Relaxed structures: Sc2InN3

The amount of Pb in Sc2InN3 was varied, by putting it in place of one In atom in cells of 36 and 24 atoms. In each cell the atoms and the lattice relaxed.

Pb substituting for In in Sc2InN3 (C2/m), 16.7% Pb, relaxed in PBEsol (VASP):
36
Lattice="-5.3176 -4.8473 -0.0068 -5.3176 4.8473 -0.0068 3.8567 0 -8.2511" pbc="T T T"
Sc -6.744 0 -8.258
Sc -1.475 -1.617 -8.248
Sc -1.475 1.617 -8.248
N -0.05 -3.221 -7.564
N -0.05 3.221 -7.564
N -0.096 0 -7.484
In -3.861 0 -6.852
In -3.858 -3.228 -6.837
In -3.858 3.228 -6.837
N -2.353 -1.619 -6.153
N -7.661 0 -6.165
N -2.353 1.619 -6.153
Sc -6.29 -1.616 -5.496
Sc -0.976 0 -5.491
Sc -6.29 1.616 -5.496
N -4.848 -3.23 -4.755
N -4.86 0 -4.764
N -4.848 3.23 -4.755
Sc -3.398 -1.625 -4.152
Sc -3.398 1.625 -4.152
Sc 1.927 0 -4.129
N -1.917 0 -3.555
N -1.947 -3.225 -3.512
N -1.947 3.225 -3.512
Sc -0.478 -1.614 -2.778
Sc -5.832 0 -2.789
Sc -0.478 1.614 -2.778
N -4.483 -1.635 -2.14
N 0.89 0 -2.104
N -4.483 1.635 -2.14
In -2.911 -3.24 -1.412
Pb -2.914 0 -1.403
In -2.911 3.24 -1.412
N -6.644 -3.199 -0.675
N -6.709 0 -0.706
N -6.644 3.199 -0.675

Pb substituting for In in Sc2InN3 (C2/m), 25% Pb, spin-polarized, relaxed in PBEsol (VASP):
24
Lattice="-5.3338 1.6194 -0.0046 -0.0005 6.4761 0.0017 -1.4622 -1.621 -8.2847" pbc="T T T"
Sc -6.792 0.003 -8.274
Sc -6.792 3.234 -8.27
N -5.366 1.617 -7.604
N -5.434 4.861 -7.496
In -3.87 0.004 -6.854
In -3.865 3.232 -6.863
N -2.355 1.616 -6.164
N -2.362 4.857 -6.182
Sc -6.302 1.62 -5.52
Sc -0.986 3.235 -5.495
N -4.864 3.234 -4.778
N -4.868 6.477 -4.764
Sc -3.406 1.622 -4.166
Sc -3.41 4.851 -4.165
N -1.927 -0.004 -3.591
N -1.962 3.235 -3.509
Sc -5.823 3.243 -2.795
Sc -5.827 6.469 -2.8
N -4.486 4.827 -2.155
N -4.502 1.647 -2.14
In -2.918 3.237 -1.415
Pb -2.92 6.477 -1.406
N -1.331 1.661 -0.663
N -1.32 4.818 -0.677
